Relaxed structures: MgY2F8

A uniaxial stress strained MgY2F8 along [010]. Positive strain is tensile. Indices refer to the conventional cell of the ordered crystal (C2/m). The atoms and the rest of the lattice relaxed, so that the only stress is the imposed one.

MgY2F8 (C2/m), relaxed in r2SCAN (our DFT code):
{"group": "C2/m", "cell": {"a": 9.401, "b": 7.014, "c": 4.55, "beta": 108.83}, "sites": [["F", "4i", 0.0808, 0.5, 0.7997], ["F", "4i", 0.1329, 0, 0.7631], ["F", "8j", 0.1432, 0.1909, 0.2663], ["Mg", "2a", 0, 0, 0], ["Y", "4i", 0.1762, 0.5, 0.3798]]}

MgY2F8 (C2/m), relaxed in r2SCAN+D3(BJ)-ATM (our DFT code):
{"group": "C2/m", "cell": {"a": 9.388, "b": 7.002, "c": 4.535, "beta": 108.85}, "sites": [["F", "4i", 0.0812, 0.5, 0.8004], ["F", "4i", 0.1322, 0, 0.7613], ["F", "8j", 0.1434, 0.191, 0.2652], ["Mg", "2a", 0, 0, 0], ["Y", "4i", 0.1761, 0.5, 0.3798]]}

MgY2F8 (C2/m), relaxed in LDA (SIESTA):
{"group": "C2/m", "cell": {"a": 9.343, "b": 6.92, "c": 4.435, "beta": 108.81}, "sites": [["F", "4i", 0.0811, 0.5, 0.8035], ["F", "4i", 0.1299, 0, 0.7484], ["F", "8j", 0.1476, 0.1915, 0.2593], ["Mg", "2a", 0, 0, 0], ["Y", "4i", 0.1754, 0.5, 0.3808]]}

MgY2F8 (C2/m), -1.5% uniaxial strain along [010], relaxed in r2SCAN (our DFT code):
{"group": "C2/m", "cell": {"a": 9.396, "b": 6.909, "c": 4.573, "beta": 108.48}, "sites": [["F", "4i", 0.0805, 0.5, 0.798], ["F", "4i", 0.1325, 0, 0.7616], ["F", "8j", 0.1439, 0.1901, 0.265], ["Mg", "2a", 0, 0, 0], ["Y", "4i", 0.1757, 0.5, 0.3812]]}

MgY2F8 (C2/m), -1.5% uniaxial strain along [010], relaxed in PBEsol (our DFT code):
{"group": "C2/m", "cell": {"a": 9.364, "b": 6.89, "c": 4.583, "beta": 108.3}, "sites": [["F", "4i", 0.0792, 0.5, 0.7954], ["F", "4i", 0.1344, 0, 0.7626], ["F", "8j", 0.1448, 0.1905, 0.2663], ["Mg", "2a", 0, 0, 0], ["Y", "4i", 0.1755, 0.5, 0.3845]]}

MgY2F8 (C2/m), -1.5% uniaxial strain along [010], relaxed in r2SCAN+D3(BJ)-ATM (our DFT code):
{"group": "C2/m", "cell": {"a": 9.383, "b": 6.897, "c": 4.558, "beta": 108.49}, "sites": [["F", "4i", 0.0809, 0.5, 0.7988], ["F", "4i", 0.1319, 0, 0.7597], ["F", "8j", 0.1441, 0.1902, 0.2639], ["Mg", "2a", 0, 0, 0], ["Y", "4i", 0.1757, 0.5, 0.3811]]}

MgY2F8 (C2/m), -1.5% uniaxial strain along [010], relaxed in LDA (SIESTA):
{"group": "C2/m", "cell": {"a": 9.339, "b": 6.816, "c": 4.45, "beta": 108.41}, "sites": [["F", "4i", 0.0808, 0.5, 0.8024], ["F", "4i", 0.1287, 0, 0.7447], ["F", "8j", 0.1491, 0.1905, 0.2567], ["Mg", "2a", 0, 0, 0], ["Y", "4i", 0.1749, 0.5, 0.3812]]}

MgY2F8 (C2/m), +1.5% uniaxial strain along [010], relaxed in r2SCAN (our DFT code):
{"group": "C2/m", "cell": {"a": 9.403, "b": 7.12, "c": 4.529, "beta": 109.15}, "sites": [["F", "4i", 0.081, 0.5, 0.801], ["F", "4i", 0.1331, 0, 0.7641], ["F", "8j", 0.1427, 0.1916, 0.2671], ["Mg", "2a", 0, 0, 0], ["Y", "4i", 0.1767, 0.5, 0.3791]]}

MgY2F8 (C2/m), +1.5% uniaxial strain along [010], relaxed in PBEsol (our DFT code):
{"group": "C2/m", "cell": {"a": 9.383, "b": 7.1, "c": 4.527, "beta": 109.07}, "sites": [["F", "4i", 0.08, 0.5, 0.7999], ["F", "4i", 0.1348, 0, 0.7648], ["F", "8j", 0.1436, 0.1919, 0.2684], ["Mg", "2a", 0, 0, 0], ["Y", "4i", 0.1764, 0.5, 0.3807]]}

MgY2F8 (C2/m), +1.5% uniaxial strain along [010], relaxed in r2SCAN+D3(BJ)-ATM (our DFT code):
{"group": "C2/m", "cell": {"a": 9.39, "b": 7.107, "c": 4.515, "beta": 109.16}, "sites": [["F", "4i", 0.0813, 0.5, 0.8016], ["F", "4i", 0.1325, 0, 0.7625], ["F", "8j", 0.1428, 0.1917, 0.2661], ["Mg", "2a", 0, 0, 0], ["Y", "4i", 0.1766, 0.5, 0.3792]]}

MgY2F8 (C2/m), +1.5% uniaxial strain along [010], relaxed in LDA (SIESTA):
{"group": "C2/m", "cell": {"a": 9.35, "b": 7.024, "c": 4.414, "beta": 109.17}, "sites": [["F", "4i", 0.0813, 0.5, 0.8047], ["F", "4i", 0.1304, 0, 0.7505], ["F", "8j", 0.1466, 0.1923, 0.2608], ["Mg", "2a", 0, 0, 0], ["Y", "4i", 0.1759, 0.5, 0.38]]}

MgY2F8 (C2/m), +3% uniaxial strain along [010], relaxed in r2SCAN (our DFT code):
{"group": "C2/m", "cell": {"a": 9.405, "b": 7.225, "c": 4.511, "beta": 109.43}, "sites": [["F", "4i", 0.081, 0.5, 0.8022], ["F", "4i", 0.1332, 0, 0.7649], ["F", "8j", 0.1424, 0.192, 0.2677], ["Mg", "2a", 0, 0, 0], ["Y", "4i", 0.1772, 0.5, 0.379]]}

MgY2F8 (C2/m), +3% uniaxial strain along [010], relaxed in PBEsol (our DFT code):
{"group": "C2/m", "cell": {"a": 9.387, "b": 7.205, "c": 4.506, "beta": 109.39}, "sites": [["F", "4i", 0.0801, 0.5, 0.8014], ["F", "4i", 0.1349, 0, 0.7655], ["F", "8j", 0.1433, 0.1923, 0.269], ["Mg", "2a", 0, 0, 0], ["Y", "4i", 0.1769, 0.5, 0.3802]]}

MgY2F8 (C2/m), +3% uniaxial strain along [010], relaxed in r2SCAN+D3(BJ)-ATM (our DFT code):
{"group": "C2/m", "cell": {"a": 9.391, "b": 7.212, "c": 4.498, "beta": 109.44}, "sites": [["F", "4i", 0.0813, 0.5, 0.8027], ["F", "4i", 0.1327, 0, 0.7634], ["F", "8j", 0.1424, 0.1922, 0.2668], ["Mg", "2a", 0, 0, 0], ["Y", "4i", 0.1772, 0.5, 0.3792]]}

MgY2F8 (C2/m), +3% uniaxial strain along [010], relaxed in LDA (SIESTA):
{"group": "C2/m", "cell": {"a": 9.357, "b": 7.128, "c": 4.395, "beta": 109.49}, "sites": [["F", "4i", 0.0814, 0.5, 0.8055], ["F", "4i", 0.1311, 0, 0.7525], ["F", "8j", 0.1457, 0.193, 0.2621], ["Mg", "2a", 0, 0, 0], ["Y", "4i", 0.1764, 0.5, 0.38]]}

MgY2F8 (C2/m), +3% uniaxial strain along [010], other dimensions held, relaxed in r2SCAN (our DFT code):
{"group": "C2/m", "cell": {"a": 9.401, "b": 7.225, "c": 4.549, "beta": 108.84}, "sites": [["F", "4i", 0.0802, 0.5, 0.7999], ["F", "4i", 0.1341, 0, 0.7669], ["F", "8j", 0.1427, 0.1916, 0.2694], ["Mg", "2a", 0, 0, 0], ["Y", "4i", 0.177, 0.5, 0.3803]]}

MgY2F8 (C2/m), +3% uniaxial strain along [010], other dimensions held, relaxed in PBEsol (our DFT code):
{"group": "C2/m", "cell": {"a": 9.376, "b": 7.205, "c": 4.552, "beta": 108.72}, "sites": [["F", "4i", 0.0791, 0.5, 0.7981], ["F", "4i", 0.1361, 0, 0.7683], ["F", "8j", 0.1435, 0.1919, 0.2711], ["Mg", "2a", 0, 0, 0], ["Y", "4i", 0.1767, 0.5, 0.3826]]}

MgY2F8 (C2/m), +3% uniaxial strain along [010], other dimensions held, relaxed in r2SCAN+D3(BJ)-ATM (our DFT code):
{"group": "C2/m", "cell": {"a": 9.388, "b": 7.212, "c": 4.536, "beta": 108.85}, "sites": [["F", "4i", 0.0806, 0.5, 0.8005], ["F", "4i", 0.1335, 0, 0.7654], ["F", "8j", 0.1427, 0.1918, 0.2685], ["Mg", "2a", 0, 0, 0], ["Y", "4i", 0.177, 0.5, 0.3802]]}

MgY2F8 (C2/m), +3% uniaxial strain along [010], other dimensions held, relaxed in LDA (SIESTA):
{"group": "C2/m", "cell": {"a": 9.344, "b": 7.128, "c": 4.433, "beta": 108.81}, "sites": [["F", "4i", 0.0809, 0.5, 0.804], ["F", "4i", 0.1316, 0, 0.7541], ["F", "8j", 0.146, 0.1924, 0.2642], ["Mg", "2a", 0, 0, 0], ["Y", "4i", 0.1761, 0.5, 0.3808]]}
